AlWN2 (R-3m)

This crystal was built from TiMoN2 (R-3m; itself made from TiN by substitution) by replacing Ti by Al, then replacing Mo by W.

Method
Structure relaxed by PBEsol in the program VASP. Relaxed separately: the machine-learned potential PET-MAD-S 1.6.

Computing times, on virtual CPUs of a shared server
Method | k-points | One run
PBEsol (VASP) | 16×16×16 | 88 s on 1 CPU
PET-MAD-S 1.6 | n/a | 1 s on 1 CPU
One run is the wall time to compute the 4-atom cell from scratch, at fixed geometry with those k-points, plus any analysis of its bands, orbitals and charges, which differs between methods.

A machine-learned potential finds that this structure, once disturbed, distorts and gains at least 20 meV per atom. The density of states is a broadened average over interpolated bands, and can be 20% or more from the value at the Fermi level itself. The Fermi velocity is from interpolated bands, which at times puts it 10 to 20% too low.

Structure
The crystal is trigonal (R-3m). Its primitive cell in POSCAR format:
AlWN2
1.0
1.4136 2.4484 0
-1.4136 2.4484 0
0 -1.6323 5.2408
N Al W
2 1 1
Direct
0.7607 0.7607 0.282
0.2393 0.2393 0.718
0.5 0.5 0.5
0 0 0

Properties
Formation energy (eV/atom): PBEsol gives −0.820, PET-MAD-S 1.6 gives −0.771
Volume per atom (Å³): PBEsol gives 9.07, PET-MAD-S 1.6 gives 9.09
Bulk modulus (GPa): PET-MAD-S 1.6 gives 329
Density of states at E_F (states/eV per atom): PBEsol gives 0.25
Mean Fermi velocity (10⁵ m/s): PBEsol gives 6.9

It has no band gap in PBEsol, and the states at the Fermi level are mainly W d.

Stability
At 0 K, PET-MAD-S 1.6 finds it unstable, with imaginary vibration in a supercell of 16 atoms (down to 259i cm⁻¹).